Crystal record: Ag3FeNi2O6 (C2/m)

The starting structure is that of Li3Cr2FeO6 (C2/m), with Cr replaced by Ni, and Li replaced by Ag.

Method
VASP relaxed the atoms and the lattice in PBE+U, with PBE PAW potentials (O, Fe_pv, Ni_pv, Ag), a 520 eV cutoff, Gaussian smearing of 0.05 eV, U = 5.3 eV on Fe d, U = 6.2 eV on Ni d and 8×4×8 k-points along the computed cell's own vectors. r2SCAN was run once at that geometry, with no U, from the same starting spins. The spins are collinear and spin–orbit coupling is left out, so no moment has an orbital part. An atom's moment is the part within a sphere round it, so the atoms' moments needn't add up to the cell's. In a test, such moments on V to Ni lay typically 0.2 to 0.4 μB from measured ordered moments. In a test, a search of spin orders like the one below ended with antiparallel spins for three in four known antiferromagnets, and with parallel ones for seven in eight ferromagnets.

Computing times, on virtual CPUs of a shared server
Method | k-points | Work | Runs | Total CPU time
PBE+U (VASP) | 8×4×8 | 1 cell of 12 atoms, relaxed | 14 | 15 h
r2SCAN (VASP) | 8×4×8 | 1 cell of 12 atoms, fixed geometry | 1 | 66 min
A total includes any relaxation, mostly from another method's geometry, and further runs for band edges, spin states, other properties or references, whose cells and meshes can differ.

The atoms moved far, or the cell changed much in shape, as it relaxed. So its bonds may not be those of the starting structure. In a metal, r2SCAN tends to overstate moments. The PBE+U formation energy is against the pure elements, each relaxed by the same method but with no U on Fe or Ni. It includes the fitted corrections of Wang et al. (2021) that the Materials Project uses: −0.687 eV for each O, −2.256 eV for each Fe and −2.541 eV for each Ni. In a test on known compounds, such values lay typically 0.05 eV per atom from measured enthalpies, and over 0.18 in one case of ten. It doesn't show whether the crystal is stable against other compounds.

Results
Property | Method and value
Net spin moment of the 12-atom cell | PBE+U gives 7.02 μB, r2SCAN gives 7.00 μB
Formation energy | PBE+U gives −0.889 eV/atom
Volume | PBE+U gives 11.48 Å³ per atom

In PBE+U the state given has parallel spins, and no gap or one of under 0.1 eV. Its spins started with sizes of 5 μB on Fe and 1 μB on Ni. The crystal was first relaxed from a start with parallel spins, and two other patterns of signs were then tried at that geometry. The first state is the one given. The nearest other had antiparallel spins that cancel, and lay 17 meV per atom of Fe or Ni above it. An order that wasn't tried may lie lower. The relaxation kept the symmetry of the atoms and their starting spins. Any distortions of under 0.02 Å were then averaged out.

Structure
The crystal is monoclinic (C2/m). Its 12-atom cell in fractional coordinates:
a, b, c = 3.005, 6.067, 8.307 Å; α, β, γ = 111.9°, 100.42°, 90°
O 0.8675 0.4396 0.735
O 0.1988 0.0908 0.3976
O 0.1325 0.5604 0.265
O 0.5329 0.7458 0.0659
O 0.4671 0.2542 0.9341
O 0.8012 0.9092 0.6024
Fe 0 0.5 0
Ni 0.332 0.1713 0.664
Ni 0.668 0.8287 0.336
Ag 0 0 0
Ag 0.3335 0.6751 0.667
Ag 0.6665 0.3249 0.333

Spin moments in μB, in the same order of atoms:
PBE+U: −0.05 −0.16 −0.05 0.10 0.10 −0.16 4.24 1.71 1.71 −0.06 −0.23 −0.23
r2SCAN: 0.04 −0.07 0.04 0.16 0.16 −0.07 4.01 1.46 1.46 −0.02 −0.18 −0.18